Relaxed structures: Ga5As3Sb2

One point defect at a time was put into Ga5As3Sb2: Ga vacancy (site 5 of 5); As vacancy (site 2 of 3); As vacancy (site 3 of 3). The perfect cell has 30 atoms. Its lattice was held, and the atoms relaxed.

Ga5As3Sb2 (Cm), relaxed in r2SCAN (VASP):
{"group": "Cm", "cell": {"a": 7.183, "b": 4.147, "c": 17.073, "beta": 98.06}, "sites": [["As", "2a", 0.0529, 0.5, 0.6592], ["As", "2a", 0.3469, 0, 0.0405], ["As", "2a", 0.4497, 0.5, 0.85], ["Ga", "2a", 0.1013, 0.5, 0.8045], ["Ga", "2a", 0.2048, 0, 0.6148], ["Ga", "2a", 0.3001, 0.5, 0.3993], ["Ga", "2a", 0.395, 0, 0.185], ["Ga", "2a", 0.4985, 0.5, 0.9954], ["Sb", "2a", 0.1529, 0, 0.4575], ["Sb", "2a", 0.2479, 0.5, 0.2437]]}

Ga5As3Sb2 (Cm), relaxed in PBEsol (VASP):
{"group": "Cm", "cell": {"a": 7.173, "b": 4.141, "c": 17.017, "beta": 98.08}, "sites": [["As", "2a", 0.0533, 0.5, 0.6598], ["As", "2a", 0.3465, 0, 0.0396], ["As", "2a", 0.4497, 0.5, 0.8492], ["Ga", "2a", 0.102, 0.5, 0.8058], ["Ga", "2a", 0.2053, 0, 0.6158], ["Ga", "2a", 0.2997, 0.5, 0.3992], ["Ga", "2a", 0.3946, 0, 0.184], ["Ga", "2a", 0.4983, 0.5, 0.9947], ["Sb", "2a", 0.1528, 0, 0.4582], ["Sb", "2a", 0.2478, 0.5, 0.2437]]}

A neutral Ga vacancy (site 5 of 5) in Ga5As3Sb2 (Cm), 30-atom cell, spin-polarized, relaxed in r2SCAN (VASP):
29
Lattice="0.5046 -3.5558 -6.2204 1.0091 -7.1115 0 -17.0727 -0.0044 0" pbc="T T T"
Ga -5.4 -9.219 -6.215
Ga -9.778 -5.018 -6.213
Ga -9.273 -8.573 -4.155
Ga -5.905 -5.663 -4.152
Sb -6.63 -8.191 -4.145
Ga -16.058 -7.081 -4.07
As -13.585 -6.771 -4.145
Ga -13.172 -4.295 -4.144
As -10.714 -3.938 -4.147
Ga -2.783 -2.817 -4.129
As -0.347 -2.478 -4.145
Sb -3.282 -5.489 -3.876
Ga -12.659 -7.842 -2.073
As -10.19 -7.488 -2.073
As -0.068 -6.064 -2.073
Ga -9.766 -5.001 -2.073
Sb -7.116 -4.633 -2.073
Ga -16.538 -3.647 -2.073
As -14.086 -3.213 -2.073
Ga -6.407 -2.091 -2.073
Sb -3.856 -1.366 -2.073
Sb -3.282 -5.489 -0.271
Ga -16.058 -7.081 -0.077
As -13.585 -6.771 -0.002
Ga -13.172 -4.295 -0.003
As -10.714 -3.938 0
Ga -2.783 -2.817 -0.018
As -0.347 -2.478 -0.002
Sb -7.64 -1.079 -0.002

A neutral Ga vacancy (site 5 of 5) in Ga5As3Sb2 (Cm), 30-atom cell, spin-polarized, relaxed in PBEsol (VASP):
29
Lattice="0.5039 -3.5509 -6.2119 1.0077 -7.1017 0 -17.0173 0.0001 0" pbc="T T T"
As -10.176 -7.477 -6.21
As 0.142 -6.028 -6.21
Ga -9.734 -5.005 -6.202
Ga -9.23 -8.556 -4.151
Sb -6.589 -8.174 -4.141
Ga 0.99 -7.074 -4.067
As -13.553 -6.756 -4.134
Ga -5.845 -5.655 -4.137
Ga -13.139 -4.284 -4.141
As -10.68 -3.926 -4.143
Ga -2.81 -2.813 -4.141
As -0.362 -2.478 -4.143
Sb -3.223 -5.489 -3.795
Ga -12.62 -7.831 -2.071
As -10.149 -7.474 -2.071
As -0.13 -6.066 -2.071
Ga -9.737 -4.987 -2.071
Sb -7.091 -4.616 -2.071
Ga 0.503 -3.641 -2.071
As -14.056 -3.21 -2.071
Ga -6.34 -2.09 -2.071
Sb -3.798 -1.329 -2.071
Sb -3.223 -5.489 -0.346
Ga 0.99 -7.074 -0.074
As -13.553 -6.756 -0.007
Ga -5.845 -5.655 -0.004
Ga -13.139 -4.284 -0.001
Ga -2.81 -2.813 0
Sb -7.597 -1.072 -0.001

A neutral As vacancy (site 2 of 3) in Ga5As3Sb2 (Cm), 30-atom cell, relaxed in r2SCAN (VASP):
29
Lattice="0.5046 -3.5558 -6.2204 1.0091 -7.1115 0 -17.0727 -0.0044 0" pbc="T T T"
Sb -2.933 -8.879 -6.212
Ga -12.607 -7.824 -6.219
Ga -2.233 -6.369 -6.212
As 0.209 -6.027 -6.2
Sb -3.437 -5.323 -4.155
Ga -2.738 -2.813 -4.155
As -0.296 -2.472 -4.168
Sb -6.752 -8.201 -4.122
Ga -15.906 -7.113 -4.108
As -13.458 -6.757 -4.106
Ga -6.08 -5.693 -4.143
Ga -13.111 -4.268 -4.148
As -10.695 -3.94 -4.143
Ga -9.457 -8.523 -4.022
Ga -12.226 -7.764 -2.073
Ga -2.258 -6.359 -2.073
As 0.187 -6 -2.073
Ga -9.956 -5.243 -2.073
Sb -7.274 -4.68 -2.073
Ga -16.417 -3.499 -2.073
As -13.968 -3.134 -2.073
Ga -6.562 -2.145 -2.073
Sb -3.917 -1.777 -2.073
Ga -10.466 -1.412 -0.125
Ga -15.906 -7.113 -0.039
As -13.458 -6.757 -0.041
Ga -6.08 -5.693 -0.004
As -10.695 -3.94 -0.004
Sb -7.761 -1.09 -0.025

A neutral As vacancy (site 2 of 3) in Ga5As3Sb2 (Cm), 30-atom cell, relaxed in PBEsol (VASP):
29
Lattice="0.5039 -3.5509 -6.2119 1.0077 -7.1017 0 -17.0173 0.0001 0" pbc="T T T"
Sb -2.929 -8.863 -6.202
Ga -12.556 -7.806 -6.211
Ga -2.22 -6.357 -6.204
As 0.218 -6.018 -6.19
Sb -3.433 -5.313 -4.151
As -0.286 -2.467 -4.163
Sb -6.749 -8.194 -4.116
Ga -15.846 -7.098 -4.101
As -13.398 -6.742 -4.096
Ga -6.063 -5.688 -4.135
Ga -13.06 -4.255 -4.142
As -10.64 -3.933 -4.131
Ga -2.724 -2.806 -4.149
Ga -9.459 -8.485 -3.966
Ga -12.139 -7.739 -2.071
Ga -2.246 -6.347 -2.071
As 0.195 -5.987 -2.071
Ga -9.944 -5.306 -2.071
Sb -7.273 -4.678 -2.071
Ga -16.355 -3.485 -2.071
As -13.907 -3.115 -2.071
Ga -6.547 -2.143 -2.071
Sb -3.912 -1.773 -2.071
Ga -10.466 -1.383 -0.175
Ga -15.846 -7.098 -0.04
As -13.398 -6.742 -0.045
Ga -6.063 -5.688 -0.007
As -10.64 -3.933 -0.01
Sb -7.756 -1.092 -0.025

A neutral As vacancy (site 3 of 3) in Ga5As3Sb2 (Cm), 30-atom cell, spin-polarized, relaxed in r2SCAN (VASP):
29
Lattice="0.5046 -3.5558 -6.2204 1.0091 -7.1115 0 -17.0727 -0.0044 0" pbc="T T T"
As -10.295 -7.51 -6.22
Ga -9.849 -5.032 -6.211
Sb -7.197 -4.649 -6.208
Ga 0.385 -3.586 -6.202
Ga -9.345 -8.587 -4.156
Sb -6.693 -8.205 -4.159
Ga 0.889 -7.142 -4.166
As -13.703 -6.786 -4.145
Ga -5.982 -5.691 -4.129
Ga -13.259 -4.307 -4.143
As -10.8 -3.954 -4.148
Ga -2.906 -2.833 -4.141
As -0.479 -2.49 -4.145
Sb -3.349 -5.498 -3.847
Ga -12.742 -7.849 -2.073
As -10.271 -7.501 -2.073
Ga 0.139 -6.029 -2.073
Ga -9.845 -5.013 -2.073
Sb -7.191 -4.629 -2.073
Ga 0.391 -3.548 -2.073
As -14.201 -3.226 -2.073
Ga -6.492 -2.097 -2.073
Sb -3.93 -1.388 -2.073
Sb -3.349 -5.498 -0.299
As -13.703 -6.786 -0.002
Ga -5.982 -5.691 -0.018
Ga -13.259 -4.307 -0.004
Ga -2.906 -2.833 -0.006
As -0.479 -2.49 -0.002

A neutral As vacancy (site 3 of 3) in Ga5As3Sb2 (Cm), 30-atom cell, spin-polarized, relaxed in PBEsol (VASP):
29
Lattice="0.5039 -3.5509 -6.2119 1.0077 -7.1017 0 -17.0173 0.0001 0" pbc="T T T"
As -10.261 -7.494 -6.209
Ga -2.416 -6.377 -6.206
As 0.018 -6.042 -6.21
Ga -9.805 -5.02 -6.201
Sb -7.15 -4.645 -6.192
Ga 0.362 -3.585 -6.205
Ga -9.302 -8.571 -4.152
Sb -6.646 -8.196 -4.161
Ga 0.866 -7.136 -4.149
As -13.672 -6.77 -4.131
Ga -5.918 -5.683 -4.108
Ga -13.232 -4.294 -4.139
As -10.765 -3.943 -4.144
Ga -2.919 -2.826 -4.147
As -0.486 -2.491 -4.143
Sb -3.281 -5.5 -3.775
Ga -12.706 -7.839 -2.071
As -10.228 -7.486 -2.071
Ga -0.007 -6.044 -2.071
Ga -9.81 -4.998 -2.071
Sb -7.157 -4.609 -2.071
Ga 0.358 -3.567 -2.071
As -14.175 -3.224 -2.071
Ga -6.422 -2.078 -2.071
Sb -3.861 -1.335 -2.071
Sb -3.281 -5.5 -0.366
As -13.672 -6.77 -0.01
Ga -5.918 -5.683 -0.033
Ga -13.232 -4.294 -0.002
